Crystal record: AsVS2Se2 (P3m1)

This crystal was derived from BiVS2Se2 (P3m1; itself made from MoS2 by substitution) by replacing Bi by As.

How was it computed?
Structure relaxed by PBE+D3(BJ) in our DFT code. Also run on that structure: r2SCAN+rVV10 (our DFT code) and LDA (VASP).

Computing times, on virtual CPUs of a shared Intel Xeon (Granite Rapids) server
Method | k-points | One run
PBE+D3(BJ) (our DFT code) | 14×14×3 | 2.5 min on 2 CPUs
LDA (VASP) | 14×14×3 | not given
r2SCAN+rVV10 (our DFT code) | 14×14×3 | 4.5 min on 1 CPU
One run is the wall time to compute the 6-atom cell from scratch, at fixed geometry with those k-points, plus any analysis of its bands, orbitals and charges, which differs between methods.

A machine-learned potential finds that this structure, once disturbed, distorts and gains at least 100 meV per atom. The density of states is a broadened average over interpolated bands, and can be 20% or more from the value at the Fermi level itself. The formation energy's elemental references include the S8 molecule. Bulk AsVS2Se2 was computed with parallel spins. At its relaxed geometry under PBE+D3(BJ), the lower of two antiparallel starts ends within 15 meV per magnetic atom, so the true order is left open.

What does the calculation predict?
Method | Formation energy (eV/atom) | Spin moment per atom (μB) | Volume per atom (Å³) | Density of states at E_F (states/eV per atom)
PBE+D3(BJ) | −0.333 | 0.14 | 19.34 | 0.40
r2SCAN+rVV10 | n/a | 0.16 | n/a | 0.25
LDA | n/a | 0.10 | n/a | 0.58

It has no band gap in PBE+D3(BJ), and the states at the Fermi level are mainly V d and Se p.

Where are the atoms?
The crystal is trigonal (P3m1). Its primitive cell in POSCAR format:
AsVS2Se2
1.0
3.2664 0 0
-1.6332 2.8288 0
0 0 12.5593
S V Se As
2 1 2 1
Direct
0.6667 0.3333 0.3681
0 0 0.886
0 0 0.2567
0 0 0.6036
0.6667 0.3333 0.1258
0.6667 0.3333 0.7597